Relaxed structures: Pb4SnSe2Te3

In Pb4SnSe2Te3, every Pb atom was replaced by Ge, Cd or Hg. Each began in the structure of Pb4SnSe2Te3, and the atoms and the lattice relaxed within its symmetry.

Pb4SnSe2Te3 (R-3m), relaxed in PBEsol (VASP):
{"group": "R-3m", "cell": {"a": 4.437, "c": 54.329}, "sites": [["Pb", "6c", 0, 0, 0.202], ["Pb", "6c", 0, 0, 0.3939], ["Se", "6c", 0, 0, 0.3039], ["Sn", "3a", 0, 0, 0], ["Te", "3b", 0, 0, 0.5], ["Te", "6c", 0, 0, 0.096]]}

Pb4SnSe2Te3 (R-3m), relaxed in optPBE-vdW (VASP):
{"group": "R-3m", "cell": {"a": 4.545, "c": 55.714}, "sites": [["Pb", "6c", 0, 0, 0.2019], ["Pb", "6c", 0, 0, 0.3942], ["Se", "6c", 0, 0, 0.3036], ["Sn", "3a", 0, 0, 0], ["Te", "3b", 0, 0, 0.5], ["Te", "6c", 0, 0, 0.0962]]}

Ge4SnSe2Te3 (R-3m), unstable to distortion according to a learned potential, relaxed in PBEsol (VASP):
{"group": "R-3m", "cell": {"a": 4.135, "c": 50.572}, "sites": [["Ge", "6c", 0, 0, 0.2008], ["Ge", "6c", 0, 0, 0.3977], ["Se", "6c", 0, 0, 0.2987], ["Sn", "3a", 0, 0, 0], ["Te", "3b", 0, 0, 0.5], ["Te", "6c", 0, 0, 0.0985]]}

Ge4SnSe2Te3 (R-3m), unstable to distortion according to a learned potential, relaxed in optPBE-vdW (VASP):
{"group": "R-3m", "cell": {"a": 4.246, "c": 51.955}, "sites": [["Ge", "6c", 0, 0, 0.2007], ["Ge", "6c", 0, 0, 0.3978], ["Se", "6c", 0, 0, 0.2989], ["Sn", "3a", 0, 0, 0], ["Te", "3b", 0, 0, 0.5], ["Te", "6c", 0, 0, 0.0986]]}

Cd4SnSe2Te3 (R-3m), unstable to distortion according to a learned potential, relaxed in PBEsol (VASP):
{"group": "R-3m", "cell": {"a": 4.196, "c": 51.022}, "sites": [["Cd", "6c", 0, 0, 0.2009], ["Cd", "6c", 0, 0, 0.3973], ["Se", "6c", 0, 0, 0.3], ["Sn", "3a", 0, 0, 0], ["Te", "3b", 0, 0, 0.5], ["Te", "6c", 0, 0, 0.0974]]}

Cd4SnSe2Te3 (R-3m), unstable to distortion according to a learned potential, relaxed in optPBE-vdW (VASP):
{"group": "R-3m", "cell": {"a": 4.301, "c": 52.448}, "sites": [["Cd", "6c", 0, 0, 0.201], ["Cd", "6c", 0, 0, 0.3973], ["Se", "6c", 0, 0, 0.3], ["Sn", "3a", 0, 0, 0], ["Te", "3b", 0, 0, 0.5], ["Te", "6c", 0, 0, 0.0975]]}

Hg4SnSe2Te3 (R-3m), unstable to distortion according to a learned potential, relaxed in PBEsol (VASP):
{"group": "R-3m", "cell": {"a": 4.181, "c": 51.632}, "sites": [["Hg", "6c", 0, 0, 0.2012], ["Hg", "6c", 0, 0, 0.3975], ["Se", "6c", 0, 0, 0.3017], ["Sn", "3a", 0, 0, 0], ["Te", "3b", 0, 0, 0.5], ["Te", "6c", 0, 0, 0.0973]]}

Hg4SnSe2Te3 (R-3m), unstable to distortion according to a learned potential, relaxed in optPBE-vdW (VASP):
{"group": "R-3m", "cell": {"a": 4.302, "c": 53.17}, "sites": [["Hg", "6c", 0, 0, 0.2012], ["Hg", "6c", 0, 0, 0.3976], ["Se", "6c", 0, 0, 0.3021], ["Sn", "3a", 0, 0, 0], ["Te", "3b", 0, 0, 0.5], ["Te", "6c", 0, 0, 0.0971]]}

Cd4SnSe2Te3 (R-3m), held on the lattice of Pb4SnSe2Te3, relaxed in r2SCAN (VASP):
{"group": "R-3m", "cell": {"a": 4.498, "c": 55.058}, "sites": [["Cd", "6c", 0, 0, 0.2009], ["Cd", "6c", 0, 0, 0.3975], ["Se", "6c", 0, 0, 0.2998], ["Sn", "3a", 0, 0, 0], ["Te", "3b", 0, 0, 0.5], ["Te", "6c", 0, 0, 0.0975]]}

Cd4SnSe2Te3 (R-3m), held on the lattice of Pb4SnSe2Te3, relaxed in PBEsol (VASP):
{"group": "R-3m", "cell": {"a": 4.436, "c": 54.326}, "sites": [["Cd", "6c", 0, 0, 0.2009], ["Cd", "6c", 0, 0, 0.3975], ["Se", "6c", 0, 0, 0.3], ["Sn", "3a", 0, 0, 0], ["Te", "3b", 0, 0, 0.5], ["Te", "6c", 0, 0, 0.0972]]}

Cd4SnSe2Te3 (R-3m), held on the lattice of Pb4SnSe2Te3, relaxed in optPBE-vdW (VASP):
{"group": "R-3m", "cell": {"a": 4.545, "c": 55.706}, "sites": [["Cd", "6c", 0, 0, 0.2009], ["Cd", "6c", 0, 0, 0.3973], ["Se", "6c", 0, 0, 0.3002], ["Sn", "3a", 0, 0, 0], ["Te", "3b", 0, 0, 0.5], ["Te", "6c", 0, 0, 0.0972]]}
